Relaxed structures: Mg2YSbO6

Shear strain was applied to Mg2YSbO6 between [0001] and [1-100]. The strain is the decrease of the right angle between them, in hundredths of a radian. Indices refer to the conventional cell of the ordered crystal (R3). Only the atoms relaxed in the strained cells.

Mg2YSbO6 (R3), relaxed in HSE06 (VASP):
{"group": "R3", "cell": {"a": 5.304, "c": 14.332}, "sites": [["Mg", "3a", 0, 0, 0.5047], ["Mg", "3a", 0, 0, 0.9976], ["O", "9b", 0.0055, 0.3563, 0.5656], ["O", "9b", 0.0594, 0.6893, 0.0575], ["Sb", "3a", 0, 0, 0.2986], ["Y", "3a", 0, 0, 0.7855]]}

Mg2YSbO6 (R3), +1.2% shear strain between [0001] and [1-100], relaxed in HSE06 (VASP):
10
Lattice="-4.7866 -1.5595 2.6517 -4.759 3.0334 0 -4.7866 -1.5595 -2.6517" pbc="T T T"
O -8.107 -0.027 -1.878
O -5.605 -1.29 -0.841
O -5.597 1.335 -0.665
Mg -14.298 -0.089 0.001
Y -11.258 -0.063 -0.001
Mg -7.234 -0.046 -0.001
Sb -4.28 -0.025 0
O -8.12 -1.684 0.913
O -8.092 1.56 0.961
O -5.602 -0.137 1.511

Mg2YSbO6 (R3), +1.2% shear strain between [0001] and [1-100], relaxed in PBEsol (VASP):
10
Lattice="-4.7798 -1.5631 2.6578 -4.7522 3.0403 0 -4.7798 -1.5631 -2.6578" pbc="T T T"
O -8.09 -0.011 -1.881
O -5.607 -1.294 -0.849
O -5.601 1.343 -0.663
Mg -14.276 -0.089 0.001
Y -11.23 -0.063 -0.001
Mg -7.222 -0.045 0
Sb -4.266 -0.025 0.001
O -8.105 -1.695 0.899
O -8.077 1.554 0.978
O -5.606 -0.143 1.516

Mg2YSbO6 (R3), +1.2% shear strain between [0001] and [1-100], relaxed in r2SCAN (VASP):
10
Lattice="-4.7834 -1.5607 2.6536 -4.7558 3.0356 0 -4.7834 -1.5607 -2.6536" pbc="T T T"
O -8.105 -0.022 -1.871
O -5.607 -1.282 -0.855
O -5.599 1.342 -0.651
Mg -14.28 -0.089 0.001
Y -11.234 -0.063 -0.001
Mg -7.225 -0.046 0
Sb -4.274 -0.025 0
O -8.118 -1.681 0.905
O -8.09 1.551 0.963
O -5.606 -0.153 1.51

Mg2YSbO6 (R3), +2.4% shear strain between [0001] and [1-100], relaxed in HSE06 (VASP):
10
Lattice="-4.7958 -1.5881 2.6517 -4.7405 3.0048 0 -4.7958 -1.5881 -2.6517" pbc="T T T"
O -8.108 -0.081 -1.88
O -5.608 -1.322 -0.837
O -5.592 1.309 -0.664
Mg -14.297 -0.179 0.002
Y -11.256 -0.126 -0.003
Mg -7.234 -0.091 -0.001
Sb -4.28 -0.05 0.001
O -8.134 -1.732 0.911
O -8.078 1.508 0.962
O -5.604 -0.171 1.509

Mg2YSbO6 (R3), +2.4% shear strain between [0001] and [1-100], relaxed in PBEsol (VASP):
10
Lattice="-4.789 -1.5917 2.6578 -4.7338 3.0117 0 -4.789 -1.5917 -2.6578" pbc="T T T"
O -8.09 -0.065 -1.884
O -5.609 -1.327 -0.844
O -5.597 1.316 -0.662
Mg -14.275 -0.178 0.002
Y -11.228 -0.126 -0.003
Mg -7.222 -0.091 -0.001
Sb -4.266 -0.049 0.001
O -8.12 -1.742 0.896
O -8.063 1.503 0.98
O -5.608 -0.177 1.514

Mg2YSbO6 (R3), +2.4% shear strain between [0001] and [1-100], relaxed in r2SCAN (VASP):
10
Lattice="-4.7926 -1.5892 2.6536 -4.7374 3.007 0 -4.7926 -1.5892 -2.6536" pbc="T T T"
O -8.105 -0.076 -1.873
O -5.61 -1.314 -0.85
O -5.595 1.316 -0.65
Mg -14.28 -0.178 0.002
Y -11.233 -0.126 -0.003
Mg -7.226 -0.092 -0.001
Sb -4.274 -0.05 0.001
O -8.132 -1.729 0.902
O -8.076 1.5 0.965
O -5.608 -0.187 1.508

Mg2YSbO6 (R3), +3.6% shear strain between [0001] and [1-100], relaxed in HSE06 (VASP):
10
Lattice="-4.8051 -1.6167 2.6517 -4.7221 2.9763 0 -4.8051 -1.6167 -2.6517" pbc="T T T"
O -8.109 -0.135 -1.882
O -5.612 -1.354 -0.833
O -5.588 1.283 -0.663
Mg -14.297 -0.268 0.003
Y -11.254 -0.189 -0.005
Mg -7.235 -0.137 -0.001
Sb -4.28 -0.074 0.001
O -8.148 -1.781 0.909
O -8.064 1.457 0.964
O -5.605 -0.205 1.507

Mg2YSbO6 (R3), +3.6% shear strain between [0001] and [1-100], relaxed in PBEsol (VASP):
10
Lattice="-4.7982 -1.6203 2.6578 -4.7154 2.9831 0 -4.7982 -1.6203 -2.6578" pbc="T T T"
O -8.09 -0.119 -1.886
O -5.612 -1.36 -0.84
O -5.593 1.29 -0.66
Mg -14.275 -0.267 0.002
Y -11.226 -0.189 -0.005
Mg -7.223 -0.136 -0.001
Sb -4.266 -0.074 0.002
O -8.135 -1.79 0.894
O -8.05 1.452 0.982
O -5.611 -0.211 1.512

Mg2YSbO6 (R3), +3.6% shear strain between [0001] and [1-100], relaxed in r2SCAN (VASP):
10
Lattice="-4.8019 -1.6178 2.6536 -4.7189 2.9784 0 -4.8019 -1.6178 -2.6536" pbc="T T T"
O -8.106 -0.13 -1.875
O -5.612 -1.347 -0.846
O -5.591 1.29 -0.649
Mg -14.279 -0.267 0.003
Y -11.231 -0.189 -0.005
Mg -7.226 -0.137 -0.001
Sb -4.275 -0.075 0.002
O -8.147 -1.777 0.9
O -8.063 1.449 0.967
O -5.61 -0.221 1.506
